Relaxed structures: ScNi2

In ScNi2, every Sc atom was replaced by Y, La or Lu. Each began in the structure of ScNi2, and the atoms and the lattice relaxed within its symmetry.

YNi2 (Fd-3m), relaxed in AM05 (VASP):
{"group": "Fd-3m", "origin": 2, "cell": {"a": 7.067}, "sites": [["Ni", "16d", 0, 0, 0.5], ["Y", "8a", 0.125, 0.125, 0.125]]}

YNi2 (Fd-3m), relaxed in optPBE-vdW (VASP):
{"group": "Fd-3m", "origin": 2, "cell": {"a": 7.202}, "sites": [["Ni", "16c", 0, 0, 0], ["Y", "8b", 0.125, 0.125, 0.625]]}

YNi2 (Fd-3m), relaxed in r2SCAN+rVV10 (our DFT code):
{"group": "Fd-3m", "origin": 2, "cell": {"a": 7.093}, "sites": [["Ni", "16c", 0, 0, 0], ["Y", "8b", 0.125, 0.125, 0.625]]}

YNi2 (Fd-3m), relaxed in HSE06 (our DFT code):
{"group": "Fd-3m", "origin": 2, "cell": {"a": 7.129}, "sites": [["Ni", "16c", 0, 0, 0], ["Y", "8b", 0.125, 0.125, 0.625]]}

LaNi2 (Fd-3m), relaxed in r2SCAN (our DFT code):
{"group": "Fd-3m", "origin": 2, "cell": {"a": 7.31}, "sites": [["La", "8b", 0.125, 0.125, 0.625], ["Ni", "16c", 0, 0, 0]]}

LaNi2 (Fd-3m), relaxed in r2SCAN+rVV10 (our DFT code):
{"group": "Fd-3m", "origin": 2, "cell": {"a": 7.273}, "sites": [["La", "8b", 0.125, 0.125, 0.625], ["Ni", "16c", 0, 0, 0]]}

LaNi2 (Fd-3m), relaxed in HSE06 (our DFT code):
{"group": "Fd-3m", "origin": 2, "cell": {"a": 7.322}, "sites": [["La", "8b", 0.125, 0.125, 0.625], ["Ni", "16c", 0, 0, 0]]}

LuNi2 (Fd-3m), relaxed in r2SCAN+rVV10 (our DFT code):
{"group": "Fd-3m", "origin": 2, "cell": {"a": 6.973}, "sites": [["Lu", "8b", 0.125, 0.125, 0.625], ["Ni", "16c", 0, 0, 0]]}

LuNi2 (Fd-3m), held on the lattice of ScNi2, spin-polarized, relaxed in AM05 (VASP):
{"group": "Fd-3m", "origin": 2, "cell": {"a": 6.814}, "sites": [["Lu", "8b", 0.125, 0.125, 0.625], ["Ni", "16c", 0, 0, 0]]}

LuNi2 (Fd-3m), held on the lattice of ScNi2, spin-polarized, relaxed in optPBE-vdW (VASP):
{"group": "Fd-3m", "origin": 2, "cell": {"a": 6.924}, "sites": [["Lu", "8a", 0.125, 0.125, 0.125], ["Ni", "16d", 0, 0, 0.5]]}

LuNi2 (Fd-3m), held on the lattice of ScNi2, spin-polarized, relaxed in r2SCAN+rVV10 (our DFT code):
{"group": "Fd-3m", "origin": 2, "cell": {"a": 6.826}, "sites": [["Lu", "8a", 0.125, 0.125, 0.125], ["Ni", "16d", 0, 0, 0.5]]}

LuNi2 (Fd-3m), held on the lattice of ScNi2, spin-polarized, relaxed in HSE06 (our DFT code):
{"group": "Fd-3m", "origin": 2, "cell": {"a": 6.861}, "sites": [["Lu", "8b", 0.125, 0.125, 0.625], ["Ni", "16c", 0, 0, 0]]}
